Magnetic moments of Ba2CoAlO5 (Imma)

The starting structure is that of Ba2InGaO5 (Ima2), with Ga replaced by Co, and In replaced by Al.

Method
VASP relaxed the atoms and the lattice in PBE+U, with PBE PAW potentials (O, Al, Co, Ba_sv_GW), a 520 eV cutoff, Gaussian smearing of 0.05 eV, U = 3.32 eV on Co d and 4×4×4 k-points along the computed cell's own vectors. r2SCAN was run once at that geometry, with no U, from the same starting spins. The spins are collinear and spin–orbit coupling is left out, so no moment has an orbital part. An atom's moment is the part within a sphere round it, so the atoms' moments needn't add up to the cell's. In a test, such moments on V to Ni lay typically 0.2 to 0.4 μB from measured ordered moments. In a test, a search of spin orders like the one below ended with antiparallel spins for three in four known antiferromagnets, and with parallel ones for seven in eight ferromagnets.

Computing times, on virtual CPUs of a shared Intel Xeon server
Method | k-points | Work | Runs | Total CPU time
PBE+U (VASP) | 4×4×4 | 1 cell of 18 atoms, relaxed | 13 | 4.7 h
r2SCAN (VASP) | 4×4×4 | 1 cell of 18 atoms, fixed geometry | 1 | 62 min
A total includes any relaxation, mostly from another method's geometry, and further runs for band edges, spin states, other properties or references, whose cells and meshes can differ.

A machine-learned potential finds that the relaxed structure, once disturbed, distorts and gains about 69 meV per atom or more. The PBE+U formation energy is against the pure elements, each relaxed by the same method but with no U on Co. It includes the fitted corrections of Wang et al. (2021) that the Materials Project uses: −0.687 eV for each O and −1.638 eV for each Co. In a test on known compounds, such values lay typically 0.05 eV per atom from measured enthalpies, and over 0.18 in one case of ten. It doesn't show whether the crystal is stable against other compounds.

Results
Net spin moment of the 18-atom cell: PBE+U gives 0.00 μB, r2SCAN gives 0.00 μB
Formation energy: PBE+U gives −2.652 eV/atom
Volume: PBE+U gives 14.04 Å³ per atom

In PBE+U the state given has antiparallel spins that cancel, and a gap at the computed k-points. Its spins started with sizes of 0.6 μB on Co. The crystal was first relaxed from a start with parallel spins, and one other pattern of signs was then tried at that geometry. That lay 440 meV per atom of Co below the first state, so it was relaxed in its turn and is the one given. The first had parallel spins, with a net moment of 4.00 μB for this cell. An order that wasn't tried may lie lower. The relaxation kept the symmetry of the atoms and their starting spins. Any distortions of under 0.02 Å were then averaged out. The crystal started in the space group Ima2 and ended in Imma. That change may belong to this one state at 0 K, and need not be seen in a sample.

Structure
The crystal is orthorhombic (Imma). Its 18-atom cell in JSON:
{"lattice_angstrom": [[0.0, 0.0, 5.7517], [0.0, 5.7568, 0.0], [-7.6311, 2.8784, 2.8758]], "species": ["O", "O", "O", "O", "O", "O", "O", "O", "O", "O", "Al", "Al", "Co", "Co", "Ba", "Ba", "Ba", "Ba"], "fractional": [[0.742, 0.7557, 0.9887], [0.7307, 0.2443, 0.0113], [0.2307, 0.2443, 0.0113], [0.242, 0.7557, 0.9887], [0.3525, 0.4046, 0.2677], [0.6202, 0.5954, 0.7323], [0.1202, 0.1724, 0.7323], [0.8525, 0.8276, 0.2677], [0.9864, 0.0, 0.5], [0.4864, 0.0, 0.5], [0.4864, 0.5, 0.0], [0.9864, 0.0, 0.0], [0.2364, 0.2051, 0.5], [0.7364, 0.7949, 0.5], [0.8679, 0.3782, 0.2369], [0.1048, 0.6218, 0.7631], [0.6048, 0.1152, 0.7631], [0.3679, 0.8848, 0.2369]]}

Spin moments in μB, in the same order of atoms:
PBE+U: 0.00 0.00 0.00 0.00 0.20 −0.20 0.20 −0.20 0.00 0.00 0.00 0.00 2.77 −2.77 0.00 0.00 0.00 0.00
r2SCAN: 0.00 0.00 0.00 0.00 0.23 −0.23 0.23 −0.23 0.00 0.00 0.00 0.00 2.70 −2.70 0.00 0.00 0.00 0.00